Crystal record: Ag5CdGe2 (Pmm2)

Ag5CdGe2 was derived from Ag5CdSn2 (Pmm2; itself made from Ag3Sn by substitution) by replacing Sn by Ge.

Method
We optimised the atoms and lattice with plane-wave PBEsol, keeping the symmetry. For comparison we relaxed it with the machine-learned potential PET-OMAD-S and r2SCAN.

Computing times, on virtual CPUs of a shared Intel Xeon (Granite Rapids) server
Method | k-points | One run
PBEsol | 8×6×7 | 3.5 min on 1 CPU
r2SCAN | 8×6×7 | 1.9 min on 2 CPUs
PET-OMAD-S | n/a | under 1 s on 1 CPU
One run is the wall time to compute the 8-atom cell from scratch, at fixed geometry with those k-points, plus any analysis of its bands, orbitals and charges, which differs between methods.

The density of states is a broadened average over interpolated bands, and can be 20% or more from the value at the Fermi level itself.

Structure
The crystal is orthorhombic (Pmm2). Its primitive cell in POSCAR format:
Ag5CdGe2
1.0
4.6382 0 0
0 0 -5.8582
0 5.0908 0
Ag Cd Ge
5 1 2
Direct
0 0.5 0.6561
0 0.2553 0.1625
0.5 0.2523 0.8317
0 0.7447 0.1625
0.5 0.7477 0.8317
0.5 0 0.331
0 0 0.6948
0.5 0.5 0.3298

Properties
Property | Method and value
Formation energy (eV/atom) | PBEsol gives 0.055, PET-OMAD-S gives 0.057, r2SCAN gives 0.123
Volume per atom (Å³) | PBEsol gives 17.29, PET-OMAD-S gives 17.29, r2SCAN gives 17.88
Bulk modulus (GPa) | PET-OMAD-S gives 96
Density of states at E_F (states/eV per atom) | PBEsol gives 0.27, r2SCAN gives 0.25

It has no band gap in PBEsol.

Stability
At 0 K, PET-OMAD-S finds no imaginary vibration in a supercell of 64 atoms. In PBEsol it is unstable against its elements.